Computed properties of Rb4KNaBi2 (P-6m2)

This crystal was modelled from Rb4KNaSb2 (P-6m2) by replacing Sb by Bi.

r2SCAN: meta-GGA DFT (VASP), gave the structure
HSE06: hybrid DFT (VASP), at the r2SCAN geometry
PBEsol: plane-wave DFT (GPAW), relaxed for itself
PET-OMAD-S: machine-learned potential, relaxed for itself

Computing times, on virtual CPUs of a shared Intel Xeon server
Method | k-points | One run
r2SCAN (VASP) | 8×8×4 | not given
r2SCAN (GPAW) | 8×8×4 | 7.1 min on 8 CPUs
PBEsol (GPAW) | 8×8×4 | 4.7 min on 2 CPUs
r2SCAN+D4 (VASP) | 8×8×4 | not given
HLE17 (VASP) | 8×8×4 | not given
B1WC (VASP) | 4×4×2 | not given
HSE06 (VASP) | 4×4×2 | not given
PET-OMAD-S | n/a | under 1 s on 1 CPU
One run is the wall time to compute the 8-atom cell from scratch, at fixed geometry with those k-points, plus any analysis of its bands, orbitals and charges, which differs between methods.

Spin-orbit coupling is left out of the properties listed below, though the crystal holds Bi. A review of the runs doubts the band gap from r2SCAN+D4 (VASP), as the smearing may have much effect on the result.

The crystal is hexagonal (P-6m2). Its primitive cell in JSON:
{"lattice_angstrom": [[6.0722, 0.0, 0.0], [-3.0361, 5.2587, 0.0], [0.0, 0.0, 11.6612]], "species": ["Na", "K", "Rb", "Rb", "Rb", "Rb", "Bi", "Bi"], "fractional": [[0.6667, 0.3333, 0.5], [0.6667, 0.3333, 0.0], [0.0, 0.0, 0.3359], [0.0, 0.0, 0.6641], [0.3333, 0.6667, 0.1659], [0.3333, 0.6667, 0.8341], [0.0, 0.0, 0.0], [0.3333, 0.6667, 0.5]]}

At 0 K, PET-OMAD-S finds no imaginary vibration in a supercell of 32 atoms.

Method | Band gap (eV) | Formation energy (eV/atom) | Volume per atom (Å³) | Bulk modulus (GPa)
r2SCAN | 0.20 | −0.494 | 46.55 | n/a
HSE06 | 0.31 | n/a | n/a | n/a
PBEsol | 0.00 | −0.371 | 45.14 | n/a
PET-OMAD-S | n/a | −0.363 | 45.05 | 11